Relaxed structures: Ti2WNi

In Ti2WNi, one Ti atom in 16 was replaced by Zr, Mo or Hf. All runs used one cell of 32 atoms, in which the atoms and the lattice relaxed.

Ti2WNi (Fm-3m), relaxed in PBEsol:
{"group": "Fm-3m", "cell": {"a": 6.103}, "sites": [["Ni", "4b", 0, 0, 0.5], ["Ti", "8c", 0.25, 0.25, 0.25], ["W", "4a", 0, 0, 0]]}

Ti2WNi (Fm-3m), relaxed in HISS:
{"group": "Fm-3m", "cell": {"a": 6.126}, "sites": [["Ni", "4b", 0, 0, 0.5], ["Ti", "8c", 0.25, 0.25, 0.25], ["W", "4a", 0, 0, 0]]}

Ti2WNi (Fm-3m), relaxed in HSE06:
{"group": "Fm-3m", "cell": {"a": 6.139}, "sites": [["Ni", "4b", 0, 0, 0.5], ["Ti", "8c", 0.25, 0.25, 0.25], ["W", "4a", 0, 0, 0]]}

Zr substituting for Ti in Ti2WNi (Fm-3m), 1 in 16, relaxed in r2SCAN:
{"group": "F-43m", "cell": {"a": 12.347}, "sites": [["Ni", "16e", 0.1246, 0.1246, 0.3754], ["Ni", "16e", 0.1272, 0.1272, 0.8728], ["Ti", "4b", 0, 0, 0.5], ["Ti", "4c", 0.25, 0.25, 0.25], ["Ti", "4d", 0.25, 0.25, 0.75], ["Ti", "24f", 0, 0, 0.2522], ["Ti", "24g", 0.0003, 0.25, 0.75], ["W", "16e", 0.1251, 0.1251, 0.6251], ["W", "16e", 0.1273, 0.1273, 0.1273], ["Zr", "4a", 0, 0, 0]]}

Zr substituting for Ti in Ti2WNi (Fm-3m), 1 in 16, relaxed in PBEsol:
{"group": "F-43m", "cell": {"a": 12.259}, "sites": [["Ni", "16e", 0.1247, 0.1247, 0.3753], ["Ni", "16e", 0.1273, 0.1273, 0.8727], ["Ti", "4b", 0, 0, 0.5], ["Ti", "4c", 0.25, 0.25, 0.25], ["Ti", "4d", 0.25, 0.25, 0.75], ["Ti", "24f", 0, 0, 0.2521], ["Ti", "24g", 0.0002, 0.25, 0.75], ["W", "16e", 0.1251, 0.1251, 0.6251], ["W", "16e", 0.1273, 0.1273, 0.1273], ["Zr", "4a", 0, 0, 0]]}

Zr substituting for Ti in Ti2WNi (Fm-3m), 1 in 16, relaxed in HISS:
{"group": "F-43m", "cell": {"a": 12.307}, "sites": [["Ni", "16e", 0.1244, 0.1244, 0.3756], ["Ni", "16e", 0.127, 0.127, 0.873], ["Ti", "4b", 0, 0, 0.5], ["Ti", "4c", 0.25, 0.25, 0.25], ["Ti", "4d", 0.25, 0.25, 0.75], ["Ti", "24f", 0, 0, 0.2524], ["Ti", "24g", 0.0004, 0.25, 0.75], ["W", "16e", 0.1252, 0.1252, 0.6252], ["W", "16e", 0.1274, 0.1274, 0.1274], ["Zr", "4a", 0, 0, 0]]}

Zr substituting for Ti in Ti2WNi (Fm-3m), 1 in 16, relaxed in HSE06:
{"group": "F-43m", "cell": {"a": 12.332}, "sites": [["Ni", "16e", 0.1245, 0.1245, 0.3755], ["Ni", "16e", 0.1271, 0.1271, 0.8729], ["Ti", "4b", 0, 0, 0.5], ["Ti", "4c", 0.25, 0.25, 0.25], ["Ti", "4d", 0.25, 0.25, 0.75], ["Ti", "24f", 0, 0, 0.2523], ["Ti", "24g", 0.0003, 0.25, 0.75], ["W", "16e", 0.1251, 0.1251, 0.6251], ["W", "16e", 0.1273, 0.1273, 0.1273], ["Zr", "4a", 0, 0, 0]]}

Mo substituting for Ti in Ti2WNi (Fm-3m), 1 in 16, relaxed in r2SCAN:
{"group": "F-43m", "cell": {"a": 12.296}, "sites": [["Mo", "4a", 0, 0, 0], ["Ni", "16e", 0.126, 0.126, 0.874], ["Ni", "16e", 0.1265, 0.1265, 0.3735], ["Ti", "4b", 0, 0, 0.5], ["Ti", "4c", 0.25, 0.25, 0.25], ["Ti", "4d", 0.25, 0.25, 0.75], ["Ti", "24f", 0, 0, 0.2505], ["Ti", "24g", 0.0012, 0.25, 0.75], ["W", "16e", 0.1233, 0.1233, 0.1233], ["W", "16e", 0.1249, 0.1249, 0.6249]]}

Mo substituting for Ti in Ti2WNi (Fm-3m), 1 in 16, relaxed in PBEsol:
{"group": "F-43m", "cell": {"a": 12.212}, "sites": [["Mo", "4a", 0, 0, 0], ["Ni", "16e", 0.1259, 0.1259, 0.8741], ["Ni", "16e", 0.1264, 0.1264, 0.3736], ["Ti", "4b", 0, 0, 0.5], ["Ti", "4c", 0.25, 0.25, 0.25], ["Ti", "4d", 0.25, 0.25, 0.75], ["Ti", "24f", 0, 0, 0.2504], ["Ti", "24g", 0.0012, 0.25, 0.75], ["W", "16e", 0.1235, 0.1235, 0.1235], ["W", "16e", 0.1249, 0.1249, 0.6249]]}

Mo substituting for Ti in Ti2WNi (Fm-3m), 1 in 16, relaxed in HISS:
{"group": "F-43m", "cell": {"a": 12.248}, "sites": [["Mo", "4a", 0, 0, 0], ["Ni", "16e", 0.1265, 0.1265, 0.8735], ["Ni", "16e", 0.1269, 0.1269, 0.3731], ["Ti", "4b", 0, 0, 0.5], ["Ti", "4c", 0.25, 0.25, 0.25], ["Ti", "4d", 0.25, 0.25, 0.75], ["Ti", "24f", 0, 0, 0.2505], ["Ti", "24g", 0.0015, 0.25, 0.75], ["W", "16e", 0.1228, 0.1228, 0.1228], ["W", "16e", 0.1249, 0.1249, 0.6249]]}

Mo substituting for Ti in Ti2WNi (Fm-3m), 1 in 16, relaxed in HSE06:
{"group": "F-43m", "cell": {"a": 12.277}, "sites": [["Mo", "4a", 0, 0, 0], ["Ni", "16e", 0.1263, 0.1263, 0.8737], ["Ni", "16e", 0.1268, 0.1268, 0.3732], ["Ti", "4b", 0, 0, 0.5], ["Ti", "4c", 0.25, 0.25, 0.25], ["Ti", "4d", 0.25, 0.25, 0.75], ["Ti", "24f", 0, 0, 0.2504], ["Ti", "24g", 0.0014, 0.25, 0.75], ["W", "16e", 0.123, 0.123, 0.123], ["W", "16e", 0.1249, 0.1249, 0.6249]]}

Hf substituting for Ti in Ti2WNi (Fm-3m), 1 in 16, relaxed in r2SCAN:
{"group": "F-43m", "cell": {"a": 12.339}, "sites": [["Hf", "4a", 0, 0, 0], ["Ni", "16e", 0.1246, 0.1246, 0.3754], ["Ni", "16e", 0.1267, 0.1267, 0.8733], ["Ti", "4b", 0, 0, 0.5], ["Ti", "4c", 0.25, 0.25, 0.25], ["Ti", "4d", 0.25, 0.25, 0.75], ["Ti", "24f", 0, 0, 0.2516], ["Ti", "24g", 0.0002, 0.25, 0.75], ["W", "16e", 0.1251, 0.1251, 0.6251], ["W", "16e", 0.1273, 0.1273, 0.1273]]}

Hf substituting for Ti in Ti2WNi (Fm-3m), 1 in 16, relaxed in PBEsol:
{"group": "F-43m", "cell": {"a": 12.253}, "sites": [["Hf", "4a", 0, 0, 0], ["Ni", "16e", 0.1247, 0.1247, 0.3753], ["Ni", "16e", 0.1268, 0.1268, 0.8732], ["Ti", "4b", 0, 0, 0.5], ["Ti", "4c", 0.25, 0.25, 0.25], ["Ti", "4d", 0.25, 0.25, 0.75], ["Ti", "24f", 0, 0, 0.2516], ["Ti", "24g", 0.0002, 0.25, 0.75], ["W", "16e", 0.1251, 0.1251, 0.6251], ["W", "16e", 0.1273, 0.1273, 0.1273]]}

Hf substituting for Ti in Ti2WNi (Fm-3m), 1 in 16, relaxed in HISS:
{"group": "F-43m", "cell": {"a": 12.302}, "sites": [["Hf", "4a", 0, 0, 0], ["Ni", "16e", 0.1244, 0.1244, 0.3756], ["Ni", "16e", 0.1267, 0.1267, 0.8733], ["Ti", "4b", 0, 0, 0.5], ["Ti", "4c", 0.25, 0.25, 0.25], ["Ti", "4d", 0.25, 0.25, 0.75], ["Ti", "24f", 0, 0, 0.2519], ["Ti", "24g", 0.0003, 0.25, 0.75], ["W", "16e", 0.1251, 0.1251, 0.6251], ["W", "16e", 0.1274, 0.1274, 0.1274]]}

Hf substituting for Ti in Ti2WNi (Fm-3m), 1 in 16, relaxed in HSE06:
{"group": "F-43m", "cell": {"a": 12.328}, "sites": [["Hf", "4a", 0, 0, 0], ["Ni", "16e", 0.1245, 0.1245, 0.3755], ["Ni", "16e", 0.1267, 0.1267, 0.8733], ["Ti", "4b", 0, 0, 0.5], ["Ti", "4c", 0.25, 0.25, 0.25], ["Ti", "4d", 0.25, 0.25, 0.75], ["Ti", "24f", 0, 0, 0.2518], ["Ti", "24g", 0.0002, 0.25, 0.75], ["W", "16e", 0.1251, 0.1251, 0.6251], ["W", "16e", 0.1273, 0.1273, 0.1273]]}
